Computed properties of ZrSnGeSiO8 (Imm2)

This crystal was modelled from Sn2GeSiO8 (Imm2; itself made from SiO2 by substitution) by replacing 50% of the Sn by Zr in an ordered pattern.

PBEsol: plane-wave DFT (our DFT code), gave the structure
HSE06: hybrid DFT (VASP), at the PBEsol geometry
MACE-MPA-0: machine-learned potential, relaxed for itself

Computing times, on virtual CPUs of a shared Intel Xeon (Granite Rapids) server
Method | k-points | One run
PBEsol (our DFT code) | 6×6×6 | 1.7 min on 1 CPU
r2SCAN (our DFT code) | 6×6×6 | 50 s on 1 CPU
HSE06 (VASP) | 3×3×3 | not given
MACE-MPA-0 | n/a | 2.3 s on 1 CPU
One run is the wall time to compute the 12-atom cell from scratch, at fixed geometry with those k-points, plus any analysis of its bands, orbitals and charges, which differs between methods.

A machine-learned potential finds that this structure, once disturbed, distorts and gains at least 9 meV per atom.

Property | Method and value
Band gap (eV) | PBEsol gives 1.97, HSE06 gives 3.80
Formation energy (eV/atom) | PBEsol gives −2.308, MACE-MPA-0 gives −2.342
Volume per atom (Å³) | PBEsol gives 10.55, MACE-MPA-0 gives 10.94
Bulk modulus (GPa) | MACE-MPA-0 gives 187
Harmonic-mean electron mass (m_e) | PBEsol gives 0.313
Harmonic-mean hole mass (m_e) | PBEsol gives 1.56

In PBEsol the gap is direct; the valence edge is mainly O p.

At 0 K, PBEsol finds it unstable, with imaginary vibration at the zone centre (down to 37i cm⁻¹).

{"space_group": "Imm2 (No. 44)", "abc_angstrom": [6.451, 6.481, 6.059], "angles": [90, 90, 90], "sites": [["O", "4c", 0.2981, 0, 0.9792], ["O", "4d", 0, 0.1872, 0.2228], ["O", "4c", 0.3082, 0, 0.5192], ["O", "4d", 0, 0.1863, 0.7845], ["Si", "2a", 0, 0, 0.9948], ["Ge", "2b", 0, 0.5, 0.2459], ["Zr", "2b", 0.5, 0, 0.2442], ["Sn", "2a", 0, 0, 0.5036]]}